Tetragonal Sc3IrZn2 from first principles

Sc3IrZn2 was built from Sc3CoZn2 (P4/mmm) by replacing Co by Ir, then rearranging the Ir and Zn atoms into a pattern of space group I4/mmm.

Method
We optimised the atoms and lattice with plane-wave r2SCAN in VASP, keeping the symmetry. We then ran all-electron LDA (FLEUR) on the result. For comparison we relaxed it with PBEsol (VASP) and the machine-learned potential PET-OMat-S.

Computing times, on virtual CPUs of a shared Intel Xeon server
Method | k-points | One run
r2SCAN (VASP) | 7×7×7 | not given
r2SCAN (GPAW) | 7×7×7 | 65 min on 8 CPUs
PBEsol (VASP) | 7×7×7 | not given
LDA (FLEUR) | 7×7×7 | not given
MS1 (VASP) | 7×7×7 | not given
SCAN (VASP) | 7×7×7 | not given
PET-OMat-S | n/a | under 1 s on 1 CPU
One run is the wall time to compute the 12-atom cell from scratch, at fixed geometry with those k-points, plus any analysis of its bands, orbitals and charges, which differs between methods.

The density of states is a broadened average over interpolated bands, and can be 20% or more from the value at the Fermi level itself.

Structure
Tetragonal, I4/mmm (No. 139), with a = 4.650 Å, c = 19.689 Å
Sc 8g (0, 1/2, 0.0868), 4d (0, 1/2, 1/4)
Ir 4e (0, 0, 0.3320)
Zn 4e (0, 0, 0.1674), 2b (0, 0, 1/2), 2a (0, 0, 0)

Properties
Method | Formation energy (eV/atom) | Volume per atom (Å³) | Bulk modulus (GPa) | Density of states within 0.4 eV of E_F (states/eV per atom)
r2SCAN | −0.692 | 17.74 | n/a | 0.53
PBEsol | −0.621 | 17.27 | n/a | 0.59
PET-OMat-S | −0.626 | 18.00 | 96 | n/a
LDA | n/a | n/a | n/a | 0.61

It has no band gap in r2SCAN.

Stability
At 0 K, PET-OMat-S finds no imaginary vibration in a supercell of 48 atoms.